Relaxed structures: Al4P2AsSb

In Al4P2AsSb, one As atom in 4 was replaced by Si, S or Te. All runs used one cell of 32 atoms, in which the atoms and the lattice relaxed.

Si substituting for As in Al4P2AsSb (Pmm2), 1 in 4, relaxed in PBEsol (VASP):
{"group": "Fmm2", "cell": {"a": 15.883, "b": 16.089, "c": 11.533}, "sites": [["Al", "8c", 0, 0.1128, 0.9911], ["Al", "8c", 0, 0.117, 0.4903], ["Al", "8d", 0.1229, 0, 0.248], ["Al", "8d", 0.1252, 0, 0.7495], ["Al", "16e", 0.1248, 0.2495, 0.2729], ["Al", "16e", 0.2495, 0.1167, 0.9911], ["As", "4a", 0, 0, 0.6252], ["As", "8d", 0.2499, 0, 0.6256], ["P", "16e", 0.125, 0.1206, 0.8735], ["P", "16e", 0.1257, 0.1201, 0.3754], ["Sb", "8b", 0.25, 0.25, 0.1225], ["Sb", "8c", 0, 0.2488, 0.1212], ["Si", "4a", 0, 0, 0.1272]]}

S substituting for As in Al4P2AsSb (Pmm2), 1 in 4, relaxed in PBEsol (VASP):
{"group": "Fmm2", "cell": {"a": 15.97, "b": 15.982, "c": 11.416}, "sites": [["Al", "8c", 0, 0.1165, 0.989], ["Al", "8c", 0, 0.1188, 0.4905], ["Al", "8d", 0.1248, 0, 0.2521], ["Al", "8d", 0.126, 0, 0.75], ["Al", "16e", 0.1251, 0.2494, 0.7714], ["Al", "16e", 0.2496, 0.1177, 0.4886], ["As", "4a", 0, 0, 0.6252], ["As", "8d", 0.2481, 0, 0.1244], ["P", "16e", 0.1239, 0.1205, 0.3738], ["P", "16e", 0.1247, 0.1193, 0.8757], ["S", "4a", 0, 0, 0.1249], ["Sb", "8b", 0.25, 0.25, 0.1243], ["Sb", "8c", 0, 0.2478, 0.1254]]}

Te substituting for As in Al4P2AsSb (Pmm2), 1 in 4, relaxed in PBEsol (VASP):
{"group": "Fmm2", "cell": {"a": 16.132, "b": 16.137, "c": 11.467}, "sites": [["Al", "8c", 0, 0.1249, 0.5005], ["Al", "8c", 0, 0.1371, 0.9869], ["Al", "8d", 0.118, 0, 0.7591], ["Al", "8d", 0.1292, 0, 0.273], ["Al", "16e", 0.1178, 0.2497, 0.2596], ["Al", "16e", 0.2497, 0.1252, 0.9804], ["As", "4a", 0, 0, 0.6249], ["As", "8c", 0, 0.2485, 0.6258], ["P", "16e", 0.1207, 0.1267, 0.3777], ["P", "16e", 0.1221, 0.1252, 0.8725], ["Sb", "8b", 0.25, 0.25, 0.1255], ["Sb", "8d", 0.2488, 0, 0.624], ["Te", "4a", 0, 0, 0.1248]]}
